Crystal record: BaMo3Te3 (P63/m)

The starting structure is a calculated one from the Open Quantum Materials Database.

How was it computed?
Structure relaxed by r2SCAN in our DFT code. Also run on that structure: the hybrid HSE06 (our DFT code). Relaxed separately: PBEsol (our DFT code) and the machine-learned potential PET-MAD-S 1.6.

Computing times, on virtual CPUs of a shared AMD EPYC server
Method | k-points | One run
r2SCAN (our DFT code) | 4×4×7 | 87 s on 1 CPU
r2SCAN (VASP) | 4×4×7 | not given
PBEsol (our DFT code) | 4×4×7 | 47 s on 1 CPU
rMS-RPBEl (VASP) | 4×4×7 | not given
r2SCAN+D3(BJ) (our DFT code) | 4×4×7 | 59 s on 1 CPU
HSE06 (our DFT code) | 4×4×7 | 2.3 min on 12 CPUs
PET-MAD-S 1.6 | n/a | under 1 s on 1 CPU
One run is the wall time to compute the 14-atom cell from scratch, at fixed geometry with those k-points, plus any analysis of its bands, orbitals and charges, which differs between methods.

HSE06 tends to make a metal's bands too wide and its moments too large, so a GGA is often nearer to measurement. The density of states is a broadened average over interpolated bands, and can be 20% or more from the value at the Fermi level itself.

Where are the atoms?
The crystal is hexagonal (P63/m). Its primitive cell in extended XYZ format, in Å:
14
Lattice="9.6576 0 0 -4.8288 8.3637 0 0 0 4.5987" pbc="T T T"
Mo -0.516 1.432 1.15
Mo 5.344 6.932 3.449
Mo 8.159 0.27 3.449
Mo -3.331 8.094 1.15
Mo 3.846 7.201 1.15
Mo 0.982 1.163 3.449
Te 2.12 2.549 1.15
Te 2.709 5.814 3.449
Te -1.148 3.11 3.449
Te 5.977 5.254 1.15
Te 6.39 0.561 1.15
Te -1.561 7.803 3.449
Ba 0 5.576 1.15
Ba 4.829 2.788 3.449

What does the calculation predict?
Property | r2SCAN | HSE06 | PBEsol | PET-MAD-S 1.6
Formation energy (eV/atom) | −0.730 | n/a | −0.619 | −0.742
Volume per atom (Å³) | 26.53 | n/a | 25.06 | 26.60
Bulk modulus (GPa) | n/a | n/a | 57 | 44
Density of states within 0.4 eV of E_F (states/eV per atom) | 0.52 | 0.34 | 0.55 | n/a
Shear modulus (GPa) | n/a | n/a | 32 | 25
Debye temperature from elasticity (K) | n/a | n/a | 233 | 205
Highest phonon at Γ (cm⁻¹) | n/a | n/a | 259 | 236

It has no band gap in r2SCAN, and the states at the Fermi level are mainly Mo d. It has none in HSE06 either.

What is known of its stability?
At 0 K, PBEsol finds no imaginary vibration at the zone centre.